Relaxed structures: Sr4HgCdGe2

Biaxial strain was applied to Sr4HgCdGe2 in the (11-20) plane. Positive strain is tensile. Indices refer to the conventional cell of the ordered crystal (R-3m). On the cubic axes of the simpler crystal in which Cd and Hg aren't told apart, (11-20) is of the type {110}. The atoms and the rest of the lattice relaxed, so that the only stress is the imposed one.

Sr4HgCdGe2 (R-3m), -1% biaxial strain in the (11-20) plane, relaxed in PBEsol (VASP):
{"group": "C2/m", "cell": {"a": 9.363, "b": 5.49, "c": 9.366, "beta": 109.47}, "sites": [["Cd", "2d", 0, 0.5, 0.5], ["Ge", "4i", 0.2495, 0, 0.7474], ["Hg", "2a", 0, 0, 0], ["Sr", "4i", 0.1238, 0, 0.3731], ["Sr", "4i", 0.1257, 0.5, 0.8779]]}

Sr4HgCdGe2 (R-3m), -2% biaxial strain in the (11-20) plane, relaxed in PBEsol (VASP):
{"group": "C2/m", "cell": {"a": 9.269, "b": 5.516, "c": 9.271, "beta": 109.47}, "sites": [["Cd", "2d", 0, 0.5, 0.5], ["Ge", "4i", 0.2498, 0, 0.7474], ["Hg", "2a", 0, 0, 0], ["Sr", "4i", 0.1235, 0, 0.3733], ["Sr", "4i", 0.1256, 0.5, 0.8781]]}

Sr4HgCdGe2 (R-3m), -3% biaxial strain in the (11-20) plane, relaxed in PBEsol (VASP):
{"group": "C2/m", "cell": {"a": 9.174, "b": 5.545, "c": 9.177, "beta": 109.47}, "sites": [["Cd", "2d", 0, 0.5, 0.5], ["Ge", "4i", 0.25, 0, 0.7474], ["Hg", "2a", 0, 0, 0], ["Sr", "4i", 0.1232, 0, 0.3735], ["Sr", "4i", 0.1254, 0.5, 0.8782]]}

Sr4HgCdGe2 (R-3m), -3% biaxial strain in the (11-20) plane, other dimensions held, relaxed in PBEsol (VASP):
{"group": "C2/m", "cell": {"a": 9.174, "b": 5.461, "c": 9.177, "beta": 109.47}, "sites": [["Cd", "2d", 0, 0.5, 0.5], ["Ge", "4i", 0.2496, 0, 0.7473], ["Hg", "2a", 0, 0, 0], ["Sr", "4i", 0.1236, 0, 0.3733], ["Sr", "4i", 0.1256, 0.5, 0.8779]]}
